Relaxed structures: Sc2InN3

In Sc2InN3, one In atom in 4 was replaced by Ga, Ge or Hg. All runs used one cell of 24 atoms, in which the atoms and the lattice relaxed.

Sc2InN3 (P2/m), relaxed in r2SCAN:
{"group": "P2/m", "cell": {"a": 5.585, "b": 3.221, "c": 7.878, "beta": 90.45}, "sites": [["In", "2m", 0.1672, 0, 0.1707], ["N", "1b", 0, 0.5, 0], ["N", "1d", 0.5, 0, 0], ["N", "2m", 0.1753, 0, 0.6626], ["N", "2n", 0.3385, 0.5, 0.3401], ["Sc", "1f", 0, 0.5, 0.5], ["Sc", "1g", 0.5, 0, 0.5], ["Sc", "2n", 0.3336, 0.5, 0.8335]]}

Sc2InN3 (P2/m), relaxed in r2SCAN+D3(BJ):
{"group": "P2/m", "cell": {"a": 5.564, "b": 3.21, "c": 7.849, "beta": 90.43}, "sites": [["In", "2m", 0.1672, 0, 0.1707], ["N", "1b", 0, 0.5, 0], ["N", "1d", 0.5, 0, 0], ["N", "2m", 0.1753, 0, 0.6627], ["N", "2n", 0.3385, 0.5, 0.3401], ["Sc", "1f", 0, 0.5, 0.5], ["Sc", "1g", 0.5, 0, 0.5], ["Sc", "2n", 0.3336, 0.5, 0.8335]]}

Ga substituting for In in Sc2InN3 (P2/m), 1 in 4, relaxed in r2SCAN:
24
Lattice="0 -6.3939 0 5.5497 -3.1969 -0.0274 -0.0388 3.1969 7.8167" pbc="T T T"
N 2.769 -6.394 -0.007
Sc 3.699 -7.998 1.267
Sc 3.699 -4.79 1.267
In 0.923 -3.197 1.318
In 0.91 0 1.324
N 4.579 -6.394 2.589
N 4.558 -3.197 2.633
N 1.871 -4.784 2.653
N 1.871 -1.61 2.653
Sc 2.767 -6.394 3.909
Sc 2.758 -3.197 3.898
Sc -0.018 -1.607 3.931
Sc -0.018 1.607 3.931
N 3.684 -4.856 5.193
N 0.918 -3.197 5.202
N 3.684 -1.538 5.193
N 0.952 0 5.17
Ga 4.576 -6.394 6.453
In 4.587 -3.197 6.46
Sc 1.813 -1.6 6.511
Sc 1.813 1.6 6.511
N 5.467 -4.864 7.729
N 5.467 -1.53 7.729
N 2.759 0 7.77

Ga substituting for In in Sc2InN3 (P2/m), 1 in 4, relaxed in PBEsol:
24
Lattice="0 -6.3627 0 5.5237 -3.1813 -0.0315 -0.0445 3.1813 7.7767" pbc="T T T"
N 2.756 -6.363 -0.008
Sc 3.68 -7.958 1.26
Sc 3.68 -4.767 1.26
In 0.918 -3.181 1.313
In 0.904 0 1.323
N 4.549 -6.363 2.575
N 1.865 -4.76 2.647
N 4.528 -3.181 2.622
N 1.865 -1.603 2.647
Sc 2.751 -6.363 3.886
Sc 2.743 -3.181 3.881
Sc -0.019 -1.598 3.91
Sc -0.019 1.598 3.91
N 0.951 0 5.138
N 3.66 -4.833 5.156
N 0.915 -3.181 5.171
N 3.66 -1.53 5.156
Ga 4.552 -6.363 6.41
In 4.561 -3.181 6.418
Sc 1.8 -1.592 6.478
Sc 1.8 1.592 6.478
N 5.433 -4.844 7.681
N 5.433 -1.519 7.681
N 2.739 0 7.728

Ga substituting for In in Sc2InN3 (P2/m), 1 in 4, relaxed in r2SCAN+D3(BJ):
24
Lattice="0 -6.3707 0 5.5275 -3.1854 -0.0262 -0.037 3.1854 7.7866" pbc="T T T"
N 2.759 -6.371 -0.006
Sc 3.685 -7.969 1.263
Sc 3.685 -4.772 1.263
In 0.919 -3.185 1.311
In 0.906 0 1.319
N 4.561 -6.371 2.579
N 1.864 -4.766 2.644
N 4.54 -3.185 2.625
N 1.864 -1.605 2.644
Sc 2.756 -6.371 3.894
Sc 2.748 -3.185 3.886
Sc -0.017 -1.601 3.916
Sc -0.017 1.601 3.916
N 3.67 -4.838 5.173
N 0.912 -3.185 5.184
N 3.67 -1.533 5.173
N 0.949 0 5.151
Ga 4.562 -6.371 6.428
In 4.571 -3.185 6.436
Sc 1.808 -1.594 6.487
Sc 1.808 1.594 6.487
N 5.447 -4.847 7.7
N 5.447 -1.524 7.7
N 2.751 0 7.74

Ge substituting for In in Sc2InN3 (P2/m), 1 in 4, relaxed in r2SCAN:
24
Lattice="0 -6.395 0 5.5739 -3.1975 -0.0278 -0.0394 3.1975 7.8297" pbc="T T T"
N 2.783 -6.395 -0.005
Sc 3.719 -7.987 1.283
Sc 3.719 -4.803 1.283
In 0.922 -3.197 1.328
In 0.911 0 1.316
N 4.596 -6.395 2.607
N 1.889 -4.779 2.647
N 4.584 -3.197 2.642
N 1.889 -1.616 2.647
Sc -0.008 -4.783 3.935
Sc 2.771 -3.197 3.889
Sc -0.008 -1.612 3.935
Sc 2.764 0 3.901
N 3.705 -4.888 5.225
N 0.969 -3.197 5.188
N 3.705 -1.507 5.225
N 0.945 0 5.18
In 4.606 -3.197 6.476
Sc 1.794 -1.614 6.517
Ge 4.458 0 6.485
Sc 1.794 1.614 6.517
N 2.855 0 7.73
N 5.506 -4.844 7.752
N 5.506 -1.551 7.752

Ge substituting for In in Sc2InN3 (P2/m), 1 in 4, relaxed in PBEsol:
24
Lattice="0 -6.3653 0 5.5327 -3.1826 -0.0188 -0.0267 3.1826 7.7756" pbc="T T T"
N 2.762 -6.365 0.004
Sc 3.686 -7.951 1.28
Sc 3.686 -4.78 1.28
In 0.927 -3.183 1.314
In 0.908 0 1.324
N 4.567 -6.365 2.58
N 1.877 -4.753 2.645
N 4.541 -3.183 2.642
N 1.877 -1.612 2.645
Sc -0.008 -4.767 3.904
Sc 2.757 -3.183 3.878
Sc -0.008 -1.598 3.904
Sc 2.75 0 3.883
N 0.957 0 5.141
N 3.682 -4.863 5.185
N 0.914 -3.183 5.192
N 3.682 -1.502 5.185
In 4.582 -3.183 6.43
Ge 4.528 0 6.441
Sc 1.81 -1.596 6.477
Sc 1.81 1.596 6.477
N 5.46 -4.854 7.681
N 5.46 -1.511 7.681
N 2.84 0 7.686

Ge substituting for In in Sc2InN3 (P2/m), 1 in 4, relaxed in r2SCAN+D3(BJ):
24
Lattice="0 -6.3729 0 5.5429 -3.1864 -0.0208 -0.0296 3.1864 7.7928" pbc="T T T"
N 2.768 -6.373 0
Sc 3.697 -7.96 1.281
Sc 3.697 -4.786 1.281
In 0.924 -3.186 1.318
In 0.908 0 1.316
N 4.577 -6.373 2.591
N 1.878 -4.761 2.639
N 4.559 -3.186 2.638
N 1.878 -1.612 2.639
Sc -0.006 -4.769 3.915
Sc 2.761 -3.186 3.88
Sc -0.006 -1.604 3.915
Sc 2.754 0 3.888
N 3.691 -4.871 5.205
N 0.939 -3.186 5.185
N 3.691 -1.502 5.205
N 0.947 0 5.158
In 4.589 -3.186 6.45
Sc 1.8 -1.603 6.489
Ge 4.483 0 6.459
Sc 1.8 1.603 6.489
N 5.476 -4.844 7.709
N 5.476 -1.529 7.709
N 2.848 0 7.698

Hg substituting for In in Sc2InN3 (P2/m), 1 in 4, spin-polarized, relaxed in r2SCAN:
24
Lattice="0 -6.4683 0 5.5924 -3.2342 -0.0119 -0.0168 3.2342 7.9089" pbc="T T T"
N 0.034 -4.793 0.048
N 2.758 -3.234 0.03
N 0.034 -1.675 0.048
Sc 3.735 -8.091 1.298
Sc 3.735 -4.846 1.298
In 0.936 0 1.342
In 0.931 -3.234 1.409
N 4.611 -3.234 2.637
N 4.602 -6.468 2.687
N 1.885 -4.864 2.681
N 1.885 -1.605 2.681
Sc 2.784 -3.234 3.919
Sc 5.567 -4.854 3.961
Sc 5.567 -1.614 3.961
Sc 2.789 0 3.954
N 3.652 -4.796 5.164
N 1.011 -3.234 5.206
N 3.652 -1.672 5.164
N 0.964 0 5.25
Hg 4.641 -6.468 6.521
Sc 1.86 -4.845 6.576
In 4.647 -3.234 6.55
Sc 1.86 -1.623 6.576
N 2.786 -3.234 7.892

Hg substituting for In in Sc2InN3 (P2/m), 1 in 4, spin-polarized, relaxed in PBEsol:
24
Lattice="0 -6.4326 0 5.5629 -3.2163 -0.017 -0.024 3.2163 7.8628" pbc="T T T"
N 0.032 -4.771 0.046
N 2.747 -3.216 0.026
N 0.032 -1.661 0.046
Sc 3.716 -8.047 1.283
Sc 3.716 -4.818 1.283
In 0.929 0 1.337
In 0.925 -3.216 1.403
N 4.576 -3.216 2.624
N 4.57 -6.433 2.673
N 1.876 -4.838 2.673
N 1.876 -1.595 2.673
Sc 5.533 -4.828 3.934
Sc 2.764 -3.216 3.892
Sc 5.533 -1.604 3.934
Sc 2.771 0 3.929
N 3.625 -4.772 5.126
N 3.625 -1.661 5.126
N 1.005 -3.216 5.173
N 0.962 0 5.215
Hg 4.609 -6.433 6.468
Sc 1.844 -4.819 6.538
In 4.618 -3.216 6.503
Sc 1.844 -1.613 6.538
N 2.765 -3.216 7.844

Hg substituting for In in Sc2InN3 (P2/m), 1 in 4, spin-polarized, relaxed in r2SCAN+D3(BJ):
24
Lattice="0 -6.4427 0 5.5702 -3.2213 -0.0125 -0.0176 3.2213 7.8769" pbc="T T T"
N 0.033 -4.775 0.047
N 2.746 -3.221 0.03
N 0.033 -1.667 0.047
Sc 3.72 -8.058 1.292
Sc 3.72 -4.827 1.292
In 0.932 0 1.336
In 0.927 -3.221 1.403
N 4.593 -3.221 2.626
N 4.584 -6.443 2.675
N 1.877 -4.845 2.67
N 1.877 -1.598 2.67
Sc 5.545 -4.835 3.944
Sc 2.772 -3.221 3.902
Sc 5.545 -1.608 3.944
Sc 2.778 0 3.938
N 3.637 -4.778 5.144
N 3.637 -1.665 5.144
N 1.007 -3.221 5.185
N 0.96 0 5.228
Hg 4.622 -6.443 6.494
Sc 1.852 -4.826 6.55
In 4.628 -3.221 6.523
Sc 1.852 -1.617 6.55
N 2.773 -3.221 7.86
